NaScBi4 (Amm2)

NaScBi4 was derived from NaScSb4 (Pm; itself made from CaSb2 by substitution) by replacing Sb by Bi.

We optimised the atoms and lattice with plane-wave PBE, keeping the symmetry. We then ran r2SCAN on the result. For comparison we relaxed it with the machine-learned potential PET-OMat-S.

Computing times, on virtual CPUs of a shared Intel Xeon (Granite Rapids) server
Method | k-points | One run
PBE | 9×9×5 | 4.9 min on 1 CPU
r2SCAN | 9×9×5 | 3.3 min on 1 CPU
PET-OMat-S | n/a | under 1 s on 1 CPU
One run is the wall time to compute the 6-atom cell from scratch, at fixed geometry with those k-points, plus any analysis of its bands, orbitals and charges, which differs between methods.

The density of states is a broadened average over interpolated bands, and can be 20% or more from the value at the Fermi level itself.

The crystal is orthorhombic (Amm2). Its primitive cell in JSON:
{"lattice_angstrom": [[4.5146, 0.0, -0.0779], [0.0, 4.7229, 0.0], [-2.1128, 0.0, 8.4164]], "species": ["Na", "Sc", "Bi", "Bi", "Bi", "Bi"], "fractional": [[0.5977, 0.5, 0.6954], [0.4018, 0.0, 0.3036], [0.7649, 0.0, 0.0298], [0.2543, 0.5, 0.0086], [0.0537, 0.0, 0.6074], [0.9276, 0.5, 0.3553]]}

At 0 K, PET-OMat-S finds almost no stiffness against one strain.

Formation energy (eV/atom): PBE gives −0.268, PET-OMat-S gives −0.240
Volume per atom (Å³): PBE gives 29.78, PET-OMat-S gives 29.98
Density of states within 0.4 eV of E_F (states/eV per atom): PBE gives 0.47, r2SCAN gives 0.41

It has no band gap in PBE, and the states at the Fermi level are mainly Bi p and Sc d.